Relaxed structures: MgGa2O4

One point defect at a time was put into MgGa2O4: Ga vacancy; Mg-on-Ga antisite. The perfect cell has 28 atoms. Its lattice was held, and the atoms relaxed.

A neutral Ga vacancy in MgGa2O4 (Fd-3m), 28-atom cell, spin-polarized, relaxed in PBE (VASP):
{"group": "P2/m", "cell": {"a": 5.98, "b": 5.98, "c": 8.457, "beta": 90.0}, "sites": [["Ga", "1a", 0, 0, 0], ["Ga", "1f", 0, 0.5, 0.5], ["Ga", "1h", 0.5, 0.5, 0.5], ["Ga", "4o", 0.2484, 0.2486, 0.7522], ["Mg", "2m", 0.2506, 0, 0.3769], ["Mg", "2n", 0.247, 0.5, 0.131], ["O", "2m", 0.0178, 0, 0.7581], ["O", "2m", 0.4633, 0, 0.7402], ["O", "2n", 0.0194, 0.5, 0.7316], ["O", "2n", 0.4755, 0.5, 0.7415], ["O", "4o", 0.2149, 0.2467, 0.9846], ["O", "4o", 0.2516, 0.2734, 0.5097]]}

A neutral Mg-on-Ga antisite in MgGa2O4 (Fd-3m), 28-atom cell, spin-polarized, relaxed in PBE (VASP):
{"group": "P2/m", "cell": {"a": 5.98, "b": 5.98, "c": 8.457, "beta": 90.0}, "sites": [["Ga", "1a", 0, 0, 0], ["Ga", "1f", 0, 0.5, 0.5], ["Ga", "1h", 0.5, 0.5, 0.5], ["Ga", "4o", 0.2505, 0.2485, 0.751], ["Mg", "1d", 0.5, 0, 0], ["Mg", "2m", 0.2533, 0, 0.377], ["Mg", "2n", 0.2454, 0.5, 0.1233], ["O", "2m", 0.0183, 0, 0.7589], ["O", "2m", 0.4732, 0, 0.753], ["O", "2n", 0.0219, 0.5, 0.7365], ["O", "2n", 0.4801, 0.5, 0.7399], ["O", "4o", 0.2416, 0.2327, 0.9864], ["O", "4o", 0.25, 0.2733, 0.5108]]}
